Computed properties of Hf2NbTe6 (P-31c)

This crystal was derived from HfTe2 (P-3m1) by replacing 33.3% of the Hf by Nb in an ordered pattern, then rearranging the Nb and Hf atoms into a pattern of space group P-31c.

The geometry is from r2SCAN+D3(BJ) (VASP, 450 eV cutoff) under symmetry constraints. Single-point runs followed with the hybrid HSE06+D3(BJ) (VASP). Values from rev-vdW-DF2 (VASP) follow a separate relaxation.

Computing times, on virtual CPUs of a shared Intel Xeon server
Method | k-points | One run
r2SCAN+D3(BJ) (VASP) | 6×6×3 | not given
r2SCAN+D3(BJ) (GPAW) | 6×6×3 | 21 min on 8 CPUs
rev-vdW-DF2 (VASP) | 6×6×3 | not given
MS-PBEl (VASP) | 6×6×3 | not given
r2SCAN (VASP) | 6×6×3 | not given
HSE06+D3(BJ) (VASP) | 6×6×4 | not given
One run is the wall time to compute the 18-atom cell from scratch, at fixed geometry with those k-points, plus any analysis of its bands, orbitals and charges, which differs between methods. HSE06+D3(BJ) (VASP) takes its exact exchange from every second k-point along each axis.

HSE06+D3(BJ) tends to make a metal's bands too wide and its moments too large, so a GGA is often nearer to measurement. The density of states is a broadened average over interpolated bands, and can be 20% or more from the value at the Fermi level itself.

The crystal is trigonal, P-31c (No. 163), with a = 6.683 Å, c = 13.518 Å. Its sites are Te 12i (0.3372, 0.0039, 0.3813); Nb 2d (2/3, 1/3, 1/4); Hf 2c (1/3, 2/3, 1/4), 2a (0, 0, 1/4).

In r2SCAN+D3(BJ) another ordering, of space group P-31m, lies 8 meV/atom lower.

Property | r2SCAN+D3(BJ) | HSE06+D3(BJ) | rev-vdW-DF2
Formation energy (eV/atom) | −0.789 | n/a | −0.662
Volume per atom (Å³) | 29.04 | n/a | 28.32
Density of states within 0.4 eV of E_F (states/eV per atom) | 0.51 | 0.38 | 0.55

It has no band gap in r2SCAN+D3(BJ), and the states at the Fermi level are mainly Nb d and Hf d. It has none in HSE06+D3(BJ) either.